Relaxed structures: ScAlO3

Films of ScAlO3 with (11-20) faces were cut to different thicknesses. Each has the bulk's composition, and bare surfaces. The in-plane lattice was held at the bulk's, and all atoms relaxed.

The (11-20) surface of ScAlO3 (R-3), 5.0 Å film, relaxed in r2SCAN (VASP):
20
Lattice="7.4051 -0.0217 0 -0.5401 5.4022 0 0 0 17.488" pbc="T T F"
O 0.198 4.837 6.628
O 2.727 0.939 6.85
O 5.822 2.117 6.757
Sc 0.467 1.387 7.093
Al 4.393 1.223 7.448
Al 1.861 4.714 7.574
Sc 6.148 3.971 7.67
O 3.952 4.766 7.78
O 1.171 3.04 8.095
O 6.8 0.51 8.573
O 4.037 2.159 8.915
O 1.721 5.052 9.393
O 6.346 3.304 9.708
Sc 4.15 4.1 9.818
Al 1.031 3.378 9.914
Al 6.445 1.446 10.04
Sc 2.965 1.304 10.395
O 0.705 1.752 10.638
O 5.016 0.551 10.731
O 2.694 3.255 10.86

The (11-20) surface of ScAlO3 (R-3), 5.0 Å film, relaxed in LDA (VASP):
20
Lattice="7.3323 0 0 -0.5192 5.34 0 0 0 17.488" pbc="T T F"
O 0.227 4.802 6.629
O 5.794 2.133 6.777
O 2.691 0.986 6.888
Sc 0.458 1.379 7.092
Al 4.373 1.232 7.462
Al 1.879 4.675 7.57
Sc 6.153 3.942 7.702
O 3.917 4.712 7.768
O 1.106 3.027 8.092
O 6.713 0.515 8.547
O 4.026 2.155 8.941
O 1.781 4.983 9.396
O 6.303 3.298 9.72
Sc 4.066 4.068 9.786
Al 1.008 3.335 9.918
Al 6.366 1.438 10.026
Sc 2.949 1.291 10.396
O 0.715 1.684 10.6
O 4.945 0.537 10.711
O 2.66 3.208 10.859

The (11-20) surface of ScAlO3 (R-3), 7.5 Å film, relaxed in r2SCAN (VASP):
30
Lattice="7.4051 -0.0217 0 -0.5401 5.4022 0 0 0 19.9869" pbc="T T F"
O 5.54 2.223 6.598
O 0.407 4.597 6.704
O 2.947 0.797 6.964
Sc 6.002 3.942 7.326
Sc 0.909 1.167 7.388
Al 4.639 1.059 7.594
Al 2.045 4.496 7.632
O 3.927 4.52 7.941
O 6.536 0.661 8.353
O 1.6 2.848 8.423
O 1.229 5.317 9.086
O 4.329 1.778 9.246
O 6.406 3.38 9.273
Sc 4.417 3.845 9.918
Al 6.183 1.574 9.953
Al 0.682 3.806 10.034
Sc 2.448 1.536 10.069
O 0.459 2.001 10.714
O 2.536 3.603 10.741
O 5.636 0.064 10.901
O 5.265 2.533 11.564
O 0.329 4.72 11.633
O 2.938 0.861 12.046
Al 4.82 0.885 12.354
Al 2.226 4.322 12.393
Sc 5.956 4.214 12.599
Sc 0.863 1.438 12.661
O 3.918 4.584 13.023
O 6.458 0.784 13.283
O 1.325 3.158 13.389

The (11-20) surface of ScAlO3 (R-3), 7.5 Å film, relaxed in LDA (VASP):
30
Lattice="7.3323 0 0 -0.5192 5.34 0 0 0 19.9869" pbc="T T F"
O 5.561 2.199 6.644
O 0.411 4.56 6.732
O 2.918 0.812 6.987
Sc 0.88 1.161 7.418
Sc 5.964 3.923 7.358
Al 4.608 1.055 7.616
Al 2.044 4.45 7.639
O 3.913 4.461 7.952
O 6.476 0.635 8.383
O 1.585 2.816 8.443
O 1.222 5.281 9.082
O 4.29 1.764 9.266
O 6.347 3.352 9.271
Sc 4.385 3.811 9.92
Al 6.129 1.565 9.966
Al 0.684 3.774 10.021
Sc 2.428 1.529 10.066
O 0.467 1.987 10.716
O 2.523 3.575 10.721
O 5.591 0.058 10.905
O 5.228 2.524 11.544
O 0.337 4.705 11.604
O 2.9 0.878 12.034
Al 4.769 0.89 12.348
Al 2.205 4.285 12.371
Sc 0.849 1.417 12.629
Sc 5.933 4.179 12.569
O 3.895 4.528 13
O 6.402 0.78 13.255
O 1.252 3.141 13.343

The (11-20) surface of ScAlO3 (R-3), 10.0 Å film, relaxed in r2SCAN (VASP):
40
Lattice="7.4051 -0.0217 0 -0.5401 5.4022 0 0 0 22.4858" pbc="T T F"
O 5.809 2.058 6.631
O 0.349 4.661 6.693
O 2.947 0.82 6.998
Sc 6.018 3.877 7.344
Sc 0.726 1.186 7.399
Al 4.673 1.002 7.582
Al 2.002 4.536 7.619
O 3.927 4.472 7.866
O 1.558 2.86 8.384
O 6.497 0.538 8.474
O 1.212 5.277 9.111
O 4.368 1.8 9.185
O 6.427 3.349 9.269
Sc 2.487 1.553 9.938
Sc 4.427 3.918 9.896
Al 6.142 1.566 10.009
Al 0.707 3.741 10.032
O 0.472 1.913 10.685
O 2.567 3.58 10.773
O 5.58 0.081 11.027
O 5.258 2.587 11.459
O 0.325 4.512 11.713
O 2.96 0.777 11.8
Sc 0.946 1.137 12.548
Al 4.695 1.102 12.477
Al 2.186 4.352 12.453
Sc 5.87 4.153 12.59
O 3.87 4.722 13.217
O 6.47 0.868 13.301
O 1.681 2.816 13.374
O 4.34 2.13 14.011
O 1.335 5.233 14.102
O 6.37 3.599 14.62
Al 6.165 1.666 14.904
Al 0.891 3.557 14.867
Sc 2.707 1.504 15.087
Sc 4.279 4.194 15.142
O 0.485 1.87 15.488
O 2.543 3.432 15.793
O 5.028 0.611 15.855

The (11-20) surface of ScAlO3 (R-3), 10.0 Å film, relaxed in LDA (VASP):
40
Lattice="7.3323 0 0 -0.5192 5.34 0 0 0 22.4858" pbc="T T F"
O 5.865 2.006 6.706
O 0.339 4.623 6.734
O 2.927 0.819 7.039
Sc 0.666 1.174 7.442
Sc 5.979 3.839 7.388
Al 4.649 0.98 7.619
Al 1.991 4.481 7.641
O 3.912 4.391 7.879
O 1.535 2.816 8.404
O 6.416 0.484 8.527
O 1.189 5.228 9.125
O 4.331 1.788 9.21
O 6.374 3.305 9.278
Sc 2.46 1.542 9.929
Sc 4.403 3.883 9.899
Al 6.091 1.55 10.033
Al 0.705 3.7 10.049
O 0.482 1.883 10.705
O 2.559 3.548 10.758
O 5.524 0.08 11.042
O 5.215 2.59 11.444
O 0.329 4.462 11.728
O 2.925 0.787 11.781
Al 2.182 4.31 12.437
Al 4.648 1.12 12.453
Sc 0.947 1.128 12.557
Sc 5.817 4.127 12.586
O 3.846 4.705 13.208
O 6.407 0.881 13.276
O 1.698 2.782 13.361
O 4.323 2.186 13.959
O 1.352 5.194 14.081
O 6.307 3.619 14.607
Al 0.897 3.529 14.845
Al 6.09 1.69 14.867
Sc 2.741 1.496 15.043
Sc 4.24 4.171 15.097
O 0.48 1.851 15.447
O 4.874 0.664 15.78
O 2.548 3.387 15.752
